Relaxed structures: Ru3Ni2Cu

Biaxial strain was applied to Ru3Ni2Cu in the (001) plane. Positive strain is tensile. The atoms and the rest of the lattice relaxed, so that the only stress is the imposed one.

Ru3Ni2Cu (P4mm), relaxed in r2SCAN (VASP):
{"group": "P4mm", "cell": {"a": 2.633, "c": 10.698}, "sites": [["Cu", "1a", 0, 0, 0.3281], ["Ni", "1a", 0, 0, 0.9953], ["Ni", "1b", 0.5, 0.5, 0.8426], ["Ru", "1a", 0, 0, 0.6752], ["Ru", "1b", 0.5, 0.5, 0.152], ["Ru", "1b", 0.5, 0.5, 0.5068]]}

Ru3Ni2Cu (P4mm), -0.75% biaxial strain in the (001) plane, relaxed in r2SCAN (VASP):
{"group": "P4mm", "cell": {"a": 2.614, "c": 10.81}, "sites": [["Cu", "1a", 0, 0, 0.3284], ["Ni", "1a", 0, 0, 0.9952], ["Ni", "1b", 0.5, 0.5, 0.8419], ["Ru", "1a", 0, 0, 0.6752], ["Ru", "1b", 0.5, 0.5, 0.1522], ["Ru", "1b", 0.5, 0.5, 0.507]]}

Ru3Ni2Cu (P4mm), -0.75% biaxial strain in the (001) plane, relaxed in PBEsol (VASP):
{"group": "P4mm", "cell": {"a": 2.597, "c": 10.788}, "sites": [["Cu", "1a", 0, 0, 0.3287], ["Ni", "1a", 0, 0, 0.9956], ["Ni", "1b", 0.5, 0.5, 0.8411], ["Ru", "1a", 0, 0, 0.6748], ["Ru", "1b", 0.5, 0.5, 0.1531], ["Ru", "1b", 0.5, 0.5, 0.5067]]}

Ru3Ni2Cu (P4mm), -1.5% biaxial strain in the (001) plane, relaxed in r2SCAN (VASP):
{"group": "P4mm", "cell": {"a": 2.594, "c": 10.923}, "sites": [["Cu", "1a", 0, 0, 0.3286], ["Ni", "1a", 0, 0, 0.9951], ["Ni", "1b", 0.5, 0.5, 0.8414], ["Ru", "1a", 0, 0, 0.6754], ["Ru", "1b", 0.5, 0.5, 0.1523], ["Ru", "1b", 0.5, 0.5, 0.507]]}

Ru3Ni2Cu (P4mm), -1.5% biaxial strain in the (001) plane, relaxed in PBEsol (VASP):
{"group": "P4mm", "cell": {"a": 2.577, "c": 10.897}, "sites": [["Cu", "1a", 0, 0, 0.329], ["Ni", "1a", 0, 0, 0.9955], ["Ni", "1b", 0.5, 0.5, 0.8406], ["Ru", "1a", 0, 0, 0.6749], ["Ru", "1b", 0.5, 0.5, 0.1532], ["Ru", "1b", 0.5, 0.5, 0.5067]]}

Ru3Ni2Cu (P4mm), -2.25% biaxial strain in the (001) plane, relaxed in r2SCAN (VASP):
{"group": "P4mm", "cell": {"a": 2.574, "c": 11.03}, "sites": [["Cu", "1a", 0, 0, 0.3289], ["Ni", "1a", 0, 0, 0.995], ["Ni", "1b", 0.5, 0.5, 0.841], ["Ru", "1a", 0, 0, 0.6755], ["Ru", "1b", 0.5, 0.5, 0.1525], ["Ru", "1b", 0.5, 0.5, 0.5071]]}

Ru3Ni2Cu (P4mm), -2.25% biaxial strain in the (001) plane, relaxed in PBEsol (VASP):
{"group": "P4mm", "cell": {"a": 2.557, "c": 11.0}, "sites": [["Cu", "1a", 0, 0, 0.3292], ["Ni", "1a", 0, 0, 0.9954], ["Ni", "1b", 0.5, 0.5, 0.8402], ["Ru", "1a", 0, 0, 0.675], ["Ru", "1b", 0.5, 0.5, 0.1533], ["Ru", "1b", 0.5, 0.5, 0.5068]]}

Ru3Ni2Cu (P4mm), -2.25% biaxial strain in the (001) plane, other dimensions held, relaxed in r2SCAN (VASP):
{"group": "P4mm", "cell": {"a": 2.574, "c": 10.697}, "sites": [["Cu", "1a", 0, 0, 0.3282], ["Ni", "1a", 0, 0, 0.9947], ["Ni", "1b", 0.5, 0.5, 0.8426], ["Ru", "1a", 0, 0, 0.6763], ["Ru", "1b", 0.5, 0.5, 0.1529], ["Ru", "1b", 0.5, 0.5, 0.5053]]}

Ru3Ni2Cu (P4mm), -2.25% biaxial strain in the (001) plane, other dimensions held, relaxed in PBEsol (VASP):
{"group": "P4mm", "cell": {"a": 2.557, "c": 10.679}, "sites": [["Cu", "1a", 0, 0, 0.3285], ["Ni", "1a", 0, 0, 0.995], ["Ni", "1b", 0.5, 0.5, 0.8419], ["Ru", "1a", 0, 0, 0.6758], ["Ru", "1b", 0.5, 0.5, 0.1536], ["Ru", "1b", 0.5, 0.5, 0.5052]]}
